Relaxed structures: V2O5

In V2O5, every O atom was replaced by S or Se. Each began in the structure of V2O5, and the atoms and the lattice relaxed within its symmetry.

V2O5 (I4/mmm), unstable to distortion according to a learned potential, relaxed in WC (SIESTA):
{"group": "I4/mmm", "cell": {"a": 4.948, "c": 8.731}, "sites": [["O", "2a", 0, 0, 0], ["O", "8f", 0.25, 0.25, 0.25], ["V", "4e", 0, 0, 0.2001]]}

V2S5 (I4/mmm), unstable to distortion according to a learned potential, relaxed in r2SCAN (VASP):
{"group": "I4/mmm", "cell": {"a": 6.111, "c": 10.833}, "sites": [["S", "2a", 0, 0, 0], ["S", "8f", 0.25, 0.25, 0.25], ["V", "4e", 0, 0, 0.1977]]}

V2S5 (I4/mmm), unstable to distortion according to a learned potential, relaxed in WC (SIESTA):
{"group": "I4/mmm", "cell": {"a": 6.098, "c": 10.745}, "sites": [["S", "2a", 0, 0, 0], ["S", "8f", 0.25, 0.25, 0.25], ["V", "4e", 0, 0, 0.1988]]}

V2Se5 (I4/mmm), unstable to distortion according to a learned potential, relaxed in r2SCAN (VASP):
{"group": "I4/mmm", "cell": {"a": 6.444, "c": 11.516}, "sites": [["Se", "2a", 0, 0, 0], ["Se", "8f", 0.25, 0.25, 0.25], ["V", "4e", 0, 0, 0.1965]]}

V2Se5 (I4/mmm), unstable to distortion according to a learned potential, relaxed in WC (SIESTA):
{"group": "I4/mmm", "cell": {"a": 6.476, "c": 11.365}, "sites": [["Se", "2a", 0, 0, 0], ["Se", "8f", 0.25, 0.25, 0.25], ["V", "4e", 0, 0, 0.1992]]}
